Relaxed structures: LaCuGa

One point defect at a time was put into LaCuGa: Cu vacancy (next to 3 Ga and 6 La); Ga vacancy; H interstitial. The perfect cell has 27 atoms. Its lattice was held, and the atoms relaxed.

LaCuGa (P31m), relaxed in PBEsol:
{"group": "P31m", "cell": {"a": 7.026, "c": 4.198}, "sites": [["Cu", "1a", 0, 0, 0], ["Cu", "2b", "1/3", "2/3", 0.5002], ["Ga", "3c", 0, 0.7675, 0.5], ["La", "3c", 0, 0.4222, 0.9999]]}

A neutral Cu vacancy (next to 3 Ga and 6 La) in LaCuGa (P31m), 27-atom cell, relaxed in r2SCAN:
{"group": "R3", "cell": {"a": 12.446, "c": 12.564}, "sites": [["Cu", "3a", 0, 0, 0.4935], ["Cu", "3a", 0, 0, 0.8387], ["Cu", "9b", 0.0035, 0.3359, 0.3335], ["Cu", "9b", 0.0064, 0.6699, 0.4998], ["Ga", "9b", 0.1419, 0.3965, 0.8346], ["Ga", "9b", 0.1536, 0.4115, 0.1645], ["Ga", "9b", 0.1566, 0.4132, 0.5012], ["La", "9b", 0.0516, 0.8604, 0.6653], ["La", "9b", 0.052, 0.8612, 0.3269], ["La", "9b", 0.0541, 0.8642, 0.0078]]}

A neutral Cu vacancy (next to 3 Ga and 6 La) in LaCuGa (P31m), 27-atom cell, relaxed in PBEsol:
{"group": "R3", "cell": {"a": 12.169, "c": 12.595}, "sites": [["Cu", "3a", 0, 0, 0.4951], ["Cu", "3a", 0, 0, 0.8367], ["Cu", "9b", 0.003, 0.3354, 0.3335], ["Cu", "9b", 0.0055, 0.669, 0.4999], ["Ga", "9b", 0.1449, 0.397, 0.8347], ["Ga", "9b", 0.1561, 0.4118, 0.1645], ["Ga", "9b", 0.1591, 0.4138, 0.5011], ["La", "9b", 0.0511, 0.8598, 0.665], ["La", "9b", 0.0511, 0.8612, 0.3273], ["La", "9b", 0.0529, 0.8644, 0.0078]]}

A neutral Ga vacancy in LaCuGa (P31m), 27-atom cell, relaxed in r2SCAN:
26
Lattice="7.1857 0 4.1879 -3.5928 6.223 4.1879 -3.5928 -6.223 4.1879" pbc="T T T"
Ga -0.718 -1.468 2.113
Ga 1.63 -0.112 2.113
La -2.927 0.085 4.08
La 1.39 2.578 4.08
La -2.066 3.578 4.104
La -2.095 -3.617 4.228
La 1.553 -2.691 4.239
Cu 0.1 -0.173 4.228
La 4.18 0.006 4.228
Cu -3.507 6.075 4.16
Cu -3.533 -1.805 6.21
Ga -0.837 1.451 6.236
Cu 3.329 2.157 6.21
Cu -0.026 -4.177 6.328
Cu 3.631 -2.066 6.328
Ga -0.844 -1.393 6.307
Ga 1.628 0.035 6.307
Cu -3.577 2.072 6.292
Cu -0.006 4.134 6.292
La 1.483 -2.568 8.39
La -3.045 0.01 8.421
Cu -0.025 0.043 8.389
La 1.514 2.642 8.421
Ga -0.882 -1.445 10.428
Ga 1.692 0.041 10.428
Ga -0.802 1.389 10.576

A neutral Ga vacancy in LaCuGa (P31m), 27-atom cell, relaxed in PBEsol:
26
Lattice="7.0256 0 4.1985 -3.5128 6.0844 4.1985 -3.5128 -6.0844 4.1985" pbc="T T T"
Ga -0.729 -1.433 2.114
Ga 1.606 -0.085 2.114
La -2.877 0.077 4.105
La 1.372 2.53 4.105
La -2.014 3.488 4.116
La -2.05 -3.525 4.231
La 1.518 -2.629 4.229
Cu 0.087 -0.15 4.242
La 4.078 0.012 4.231
Cu -3.439 5.957 4.168
Cu -3.446 -1.769 6.244
Cu 3.255 2.1 6.244
Cu -0.02 -4.074 6.333
Cu 3.538 -2.02 6.333
Ga -0.822 -1.404 6.324
Ga 1.627 0.01 6.324
Ga -0.823 1.426 6.261
Cu -3.496 2.019 6.301
Cu 0 4.038 6.301
La 1.465 -2.537 8.425
La -2.98 0.015 8.442
Cu -0.016 0.028 8.409
La 1.477 2.588 8.442
Ga -0.867 -1.422 10.46
Ga 1.665 0.04 10.46
Ga -0.806 1.396 10.585

A neutral H interstitial in LaCuGa (P31m), 27-atom cell, relaxed in r2SCAN:
{"group": "R3", "cell": {"a": 12.446, "c": 12.564}, "sites": [["Cu", "3a", 0, 0, 0.1658], ["Cu", "3a", 0, 0, 0.484], ["Cu", "3a", 0, 0, 0.8275], ["Cu", "9b", 0.0033, 0.3356, 0.6603], ["Cu", "9b", 0.0051, 0.6678, 0.4936], ["Ga", "9b", 0.1512, 0.4074, 0.8287], ["Ga", "9b", 0.1532, 0.4114, 0.1575], ["Ga", "9b", 0.1532, 0.4108, 0.4946], ["H", "3a", 0, 0, 0.3443], ["La", "9b", 0.0512, 0.8606, 0.9958], ["La", "9b", 0.0545, 0.8643, 0.6595], ["La", "9b", 0.0586, 0.8549, 0.325]]}

A neutral H interstitial in LaCuGa (P31m), 27-atom cell, relaxed in PBEsol:
{"group": "R3", "cell": {"a": 12.169, "c": 12.595}, "sites": [["Cu", "3a", 0, 0, 0.1674], ["Cu", "3a", 0, 0, 0.4839], ["Cu", "3a", 0, 0, 0.8271], ["Cu", "9b", 0.0036, 0.3357, 0.6603], ["Cu", "9b", 0.0045, 0.6671, 0.4935], ["Ga", "9b", 0.1543, 0.4095, 0.8291], ["Ga", "9b", 0.1557, 0.4127, 0.4944], ["Ga", "9b", 0.1559, 0.4128, 0.1571], ["H", "3a", 0, 0, 0.3439], ["La", "9b", 0.0506, 0.8608, 0.9958], ["La", "9b", 0.054, 0.8637, 0.6591], ["La", "9b", 0.0581, 0.8532, 0.3254]]}
